Monoclinic CaEuPBr from first principles

CaEuPBr was derived from Eu2PBr (R-3m) by replacing 50% of the Eu by Ca in an ordered pattern.

PBEsol: plane-wave DFT (VASP), gave the structure
HSE06: hybrid DFT (VASP), at the PBEsol geometry
MACE-MPA-0: machine-learned potential, relaxed for itself

Computing times, on virtual CPUs of a shared Intel Xeon server
Method | k-points | One run
PBEsol (VASP) | 9×6×6 | 8.1 min on 16 CPUs
r2SCAN (VASP) | 9×6×6 | 9.7 min on 16 CPUs
MS-PBEl (VASP) | 9×6×6 | 25 min on 12 CPUs
HSE12 (VASP) | 5×3×3 | 37 min on 16 CPUs
HSE06 (VASP) | 5×3×3 | 36 min on 16 CPUs
MACE-MPA-0 | n/a | under 1 s on 1 CPU
One run is the wall time to compute the 8-atom cell from scratch, at fixed geometry with those k-points, plus any analysis of its bands, orbitals and charges, which differs between methods.

The formation energy's elemental references include the Br2 molecule and orthorhombic P. PBEsol: Without U the 4f levels lie too near the Fermi level. HSE06: An open 4f shell can settle in one of several states. The spins were started parallel, and another order may lie lower.

The crystal is monoclinic (P2/m). Its primitive cell in POSCAR format:
CaEuPBr
1.0
-4.1873 0 0
0 -7.2637 -0.0166
0 2.4374 6.9735
P Br Eu Ca
2 2 2 2
Direct
0 0 0
0.5 0.5 0
0.5 0 0.5
0 0.5 0.5
0 0.7408 0.2161
0 0.2592 0.7839
0.5 0.2356 0.2072
0.5 0.7644 0.7928

Band gap (eV): PBEsol gives 0.00, HSE06 gives 0.60
Formation energy (eV/atom): PBEsol gives −1.650, MACE-MPA-0 gives −1.642
Spin moment per atom (μB): PBEsol gives 1.74, HSE06 gives 1.75
Volume per atom (Å³): PBEsol gives 26.49, MACE-MPA-0 gives 28.90
Bulk modulus (GPa): MACE-MPA-0 gives 39

It has no band gap in PBEsol. The hybrid HSE12 in the program VASP disagrees on the band gap, giving 1.07 eV.

At 0 K, MACE-MPA-0 finds no imaginary vibration in a supercell of 16 atoms. Its PBEsol energy of mixing from Eu2PBr and Ca2PBr in the R-3m structure is +12 meV/atom.